Relaxed structures: LaTi14Se12

A second La atom was put on Ti sites at different distances from the first, in La-doped Ti5Se4. All runs used one cell of 27 atoms, in which the atoms and the lattice relaxed.

LaTi14Se12 (Cm), relaxed in r2SCAN:
{"group": "Cm", "cell": {"a": 13.928, "b": 10.724, "c": 9.577, "beta": 132.23}, "sites": [["La", "2a", 0.0504, 0, 0.66], ["Se", "2a", 0.103, 0.5, 0.2114], ["Se", "2a", 0.2304, 0.5, 0.783], ["Se", "2a", 0.3929, 0.5, 0.2754], ["Se", "2a", 0.4047, 0, 0.6747], ["Se", "4b", 0.1033, 0.164, 0.215], ["Se", "4b", 0.2471, 0.1787, 0.8147], ["Se", "4b", 0.4074, 0.322, 0.6851], ["Se", "4b", 0.4252, 0.1673, 0.3253], ["Ti", "2a", 0.1549, 0.5, 0.9819], ["Ti", "2a", 0.2799, 0, 0.3086], ["Ti", "2a", 0.3674, 0, 0.0721], ["Ti", "2a", 0.4761, 0.5, 0.9433], ["Ti", "4b", 0.0542, 0.3409, 0.6911], ["Ti", "4b", 0.1695, 0.176, 0.008], ["Ti", "4b", 0.2696, 0.3277, 0.2958], ["Ti", "4b", 0.3646, 0.3398, 0.0622], ["Ti", "4b", 0.4793, 0.1674, 0.9477]]}

LaTi14Se12 (Cm), relaxed in PBEsol:
{"group": "Cm", "cell": {"a": 13.748, "b": 10.542, "c": 9.664, "beta": 133.92}, "sites": [["La", "2a", 0.0368, 0, 0.6642], ["Se", "2a", 0.1119, 0.5, 0.218], ["Se", "2a", 0.2256, 0.5, 0.7825], ["Se", "2a", 0.3981, 0, 0.6727], ["Se", "2a", 0.4126, 0.5, 0.2879], ["Se", "4b", 0.1072, 0.1646, 0.2146], ["Se", "4b", 0.2398, 0.1766, 0.807], ["Se", "4b", 0.3943, 0.3181, 0.6807], ["Se", "4b", 0.4345, 0.1667, 0.3267], ["Ti", "2a", 0.1598, 0.5, 0.9883], ["Ti", "2a", 0.2898, 0, 0.3155], ["Ti", "2a", 0.3681, 0, 0.073], ["Ti", "2a", 0.4739, 0.5, 0.9401], ["Ti", "4b", 0.0429, 0.3389, 0.6807], ["Ti", "4b", 0.168, 0.175, 0.0051], ["Ti", "4b", 0.283, 0.3272, 0.3064], ["Ti", "4b", 0.3634, 0.3368, 0.0624], ["Ti", "4b", 0.4788, 0.1639, 0.9454]]}

La2Ti13Se12 (P1), close pair, relaxed in r2SCAN:
27
Lattice="5.3278 4.8829 5.3463 5.1968 -4.7892 -5.3167 -5.2283 4.7916 -5.348" pbc="T T T"
Se 2.289 0.537 -7.196
Se -0.722 2.615 -7.134
Se 4.526 -1.909 -5.351
Ti 2.047 -1.228 -5.425
Ti 1.035 1.847 -5.294
Se 2.34 4.226 -5.201
Ti 6.344 -2.74 -3.6
Ti 0.034 0.058 -3.604
Ti -3.147 3.458 -3.582
Ti 3.33 6.149 -3.643
Se 2.667 0.692 -3.547
Se -0.684 2.662 -3.517
Ti 4.101 2.913 -3.463
Ti 1.226 1.976 -1.765
Se 2.599 4.232 -1.773
Ti 5.174 4.826 -1.814
Ti 2.116 -1.229 -1.669
Ti 8.484 1.414 -1.694
Se 5.977 2.217 -1.75
La -1.13 7.415 -1.711
Se 2.856 0.768 0.022
Ti 4.166 3.023 -0.044
La 0.087 9.651 -0.015
Ti 3.393 6.128 0.053
Se 0.981 6.821 0.145
Se 6.2 2.381 1.703
Se 2.661 4.281 1.728

La2Ti13Se12 (P1), close pair, relaxed in PBEsol:
27
Lattice="5.1517 4.9148 5.2355 5.0245 -4.8171 -5.2092 -5.0523 4.8117 -5.2302" pbc="T T T"
Se 2.356 0.476 -7.036
Se -0.603 2.625 -6.988
Ti 1.956 -1.239 -5.27
Se 4.405 -1.953 -5.231
Ti 1.121 1.862 -5.173
Se 2.162 4.334 -5.048
Ti 6.255 -2.785 -3.546
Ti 0.025 0.039 -3.532
Se 2.646 0.625 -3.459
Ti -3.057 3.491 -3.528
Ti 3.21 6.189 -3.517
Se -0.62 2.649 -3.435
Ti 3.85 2.927 -3.406
Ti 5.04 4.862 -1.771
Ti 2.044 -1.27 -1.677
Ti 8.196 1.39 -1.666
Ti 1.287 1.983 -1.71
Se 5.74 2.255 -1.724
Se 2.461 4.308 -1.728
La -1.193 7.596 -1.652
Se 2.844 0.686 0.018
Ti 3.921 3.024 -0.026
Ti 3.301 6.158 0.019
La 0.08 9.703 -0.016
Se 0.903 6.865 0.126
Se 5.907 2.364 1.67
Se 2.474 4.384 1.664

La2Ti13Se12 (P1), middle pair, relaxed in r2SCAN:
27
Lattice="5.8594 4.976 5.3965 5.3859 -4.5238 -5.3829 -5.4047 4.507 -5.3801" pbc="T T T"
Se -0.757 2.653 -7.194
Se 2.401 0.689 -7.148
Ti 5.381 -4.48 -5.378
Se 4.661 -1.847 -5.385
Ti 2.198 -1.16 -5.384
Ti 0.997 1.968 -5.383
Se 3.14 4.284 -5.361
Ti 6.358 -2.725 -3.645
Se 2.408 0.692 -3.626
Se -0.753 2.657 -3.575
Ti -3.23 3.393 -3.559
Ti 3.859 6.149 -3.598
La 4.568 2.501 -3.436
La -0.821 7.023 -1.895
Ti 2.168 -1.121 -1.826
Ti 9.26 1.636 -1.751
Ti 0.96 1.786 -1.748
Se 6.797 2.44 -1.666
Se 3.171 4.354 -1.699
Ti 5.798 4.977 -1.683
Se 2.678 0.822 -0.007
Ti 4.877 3.183 0.017
Ti 3.849 6.21 0.015
Se 1.426 7.055 0.02
Se 6.8 2.445 1.699
Se 3.177 4.356 1.735
Ti 5.803 4.981 1.708

La2Ti13Se12 (P1), middle pair, relaxed in PBEsol:
27
Lattice="5.6762 4.7543 5.3039 5.3102 -4.4183 -5.3027 -5.3172 4.4149 -5.2995" pbc="T T T"
Se -0.719 2.633 -7.102
Se 2.265 0.675 -7.048
Se 4.62 -1.748 -5.303
Ti 2.132 -1.124 -5.302
Ti 1.021 2.014 -5.302
Se 3.01 4.102 -5.296
Ti 6.401 -2.477 -3.613
Se 2.268 0.675 -3.558
Ti 3.754 5.91 -3.564
Se -0.717 2.634 -3.502
Ti -3.2 3.316 -3.489
La 4.456 2.322 -3.438
La -0.857 6.74 -1.85
Ti 2.115 -1.1 -1.813
Ti 9.07 1.494 -1.731
Ti 1.087 1.939 -1.693
Se 2.951 4.119 -1.702
Ti 5.559 4.727 -1.7
Se 6.59 2.22 -1.629
Ti 0.052 0.06 0.001
Se 2.717 0.777 -0.002
Ti 4.578 2.851 0.004
Ti 3.758 5.942 0.003
Se 1.355 6.747 0.005
Se 6.591 2.221 1.636
Se 2.954 4.119 1.71
Ti 5.561 4.728 1.705

La2Ti13Se12 (C2/m), far pair, relaxed in r2SCAN:
{"group": "C2/m", "cell": {"a": 14.078, "b": 10.759, "c": 9.72, "beta": 128.26}, "sites": [["La", "4i", 0.1126, 0.5, 0.3532], ["Se", "4i", 0.0812, 0, 0.8033], ["Se", "4i", 0.2238, 0, 0.2726], ["Se", "8j", 0.084, 0.3244, 0.8153], ["Se", "8j", 0.2395, 0.3219, 0.297], ["Ti", "2a", 0, 0, 0], ["Ti", "4g", 0, 0.3149, 0], ["Ti", "4i", 0.1897, 0.5, 0.0587], ["Ti", "8j", 0.0828, 0.1587, 0.2687], ["Ti", "8j", 0.1933, 0.1636, 0.0559]]}

La2Ti13Se12 (C2/m), far pair, relaxed in PBEsol:
{"group": "C2/m", "cell": {"a": 13.856, "b": 10.586, "c": 9.583, "beta": 128.65}, "sites": [["La", "4i", 0.1143, 0.5, 0.8544], ["Se", "4i", 0.0781, 0, 0.2977], ["Se", "4i", 0.2252, 0, 0.7726], ["Se", "8j", 0.083, 0.3243, 0.3114], ["Se", "8j", 0.2449, 0.3221, 0.8018], ["Ti", "2c", 0, 0, 0.5], ["Ti", "4h", 0, 0.3191, 0.5], ["Ti", "4i", 0.1886, 0.5, 0.5597], ["Ti", "8j", 0.0893, 0.1596, 0.7818], ["Ti", "8j", 0.1908, 0.1646, 0.5547]]}
